Relaxed structures: CrRu2

Biaxial strain was applied to CrRu2 in the (001) plane. Positive strain is tensile. Indices refer to the conventional cell of the ordered crystal (C2/m). On the hexagonal axes of the simpler crystal in which Cr and Ru aren't told apart, (001) is of the type {10-11}. The atoms and the rest of the lattice relaxed, so that the only stress is the imposed one.

CrRu2 (C2/m), -2.4% biaxial strain in the (001) plane, relaxed in r2SCAN (VASP):
{"group": "C2/m", "cell": {"a": 9.371, "b": 2.605, "c": 6.348, "beta": 103.82}, "sites": [["Cr", "4i", 0.0343, 0, 0.3023], ["Ru", "4i", 0.1377, 0.5, 0.0292], ["Ru", "4i", 0.1876, 0.5, 0.6332]]}

CrRu2 (C2/m), -2.4% biaxial strain in the (001) plane, relaxed in PBEsol (GPAW):
{"group": "C2/m", "cell": {"a": 9.324, "b": 2.588, "c": 6.31, "beta": 103.59}, "sites": [["Cr", "4i", 0.0329, 0, 0.3049], ["Ru", "4i", 0.1377, 0.5, 0.0292], ["Ru", "4i", 0.189, 0.5, 0.6353]]}

CrRu2 (C2/m), -1.2% biaxial strain in the (001) plane, relaxed in r2SCAN (VASP):
{"group": "C2/m", "cell": {"a": 9.486, "b": 2.637, "c": 6.296, "beta": 104.21}, "sites": [["Cr", "4i", 0.0346, 0, 0.301], ["Ru", "4i", 0.1377, 0.5, 0.0283], ["Ru", "4i", 0.187, 0.5, 0.6314]]}

CrRu2 (C2/m), -1.2% biaxial strain in the (001) plane, relaxed in PBEsol (GPAW):
{"group": "C2/m", "cell": {"a": 9.438, "b": 2.62, "c": 6.26, "beta": 103.92}, "sites": [["Cr", "4i", 0.033, 0, 0.3038], ["Ru", "4i", 0.1378, 0.5, 0.0285], ["Ru", "4i", 0.1886, 0.5, 0.6338]]}

CrRu2 (C2/m), +1.2% biaxial strain in the (001) plane, relaxed in r2SCAN (VASP):
{"group": "C2/m", "cell": {"a": 9.717, "b": 2.701, "c": 6.196, "beta": 104.91}, "sites": [["Cr", "4i", 0.0353, 0, 0.299], ["Ru", "4i", 0.1377, 0.5, 0.0273], ["Ru", "4i", 0.1859, 0.5, 0.6281]]}

CrRu2 (C2/m), +1.2% biaxial strain in the (001) plane, relaxed in PBEsol (GPAW):
{"group": "C2/m", "cell": {"a": 9.667, "b": 2.683, "c": 6.164, "beta": 104.56}, "sites": [["Cr", "4i", 0.0333, 0, 0.302], ["Ru", "4i", 0.1379, 0.5, 0.0277], ["Ru", "4i", 0.1876, 0.5, 0.6308]]}

CrRu2 (C2/m), +2.4% biaxial strain in the (001) plane, relaxed in r2SCAN (VASP):
{"group": "C2/m", "cell": {"a": 9.832, "b": 2.733, "c": 6.144, "beta": 105.24}, "sites": [["Cr", "4i", 0.0357, 0, 0.2982], ["Ru", "4i", 0.1377, 0.5, 0.0269], ["Ru", "4i", 0.1852, 0.5, 0.6262]]}

CrRu2 (C2/m), +2.4% biaxial strain in the (001) plane, relaxed in PBEsol (GPAW):
{"group": "C2/m", "cell": {"a": 9.782, "b": 2.715, "c": 6.115, "beta": 104.87}, "sites": [["Cr", "4i", 0.0337, 0, 0.3011], ["Ru", "4i", 0.138, 0.5, 0.0274], ["Ru", "4i", 0.1869, 0.5, 0.629]]}

CrRu2 (C2/m), +2.4% biaxial strain in the (001) plane, other dimensions held, relaxed in r2SCAN (VASP):
{"group": "C2/m", "cell": {"a": 9.832, "b": 2.733, "c": 6.255, "beta": 104.9}, "sites": [["Cr", "4i", 0.0368, 0, 0.2979], ["Ru", "4i", 0.1376, 0.5, 0.0265], ["Ru", "4i", 0.1865, 0.5, 0.6274]]}

CrRu2 (C2/m), +2.4% biaxial strain in the (001) plane, other dimensions held, relaxed in PBEsol (GPAW):
{"group": "C2/m", "cell": {"a": 9.782, "b": 2.715, "c": 6.221, "beta": 104.57}, "sites": [["Cr", "4i", 0.0344, 0, 0.3011], ["Ru", "4i", 0.1379, 0.5, 0.0271], ["Ru", "4i", 0.1879, 0.5, 0.6302]]}
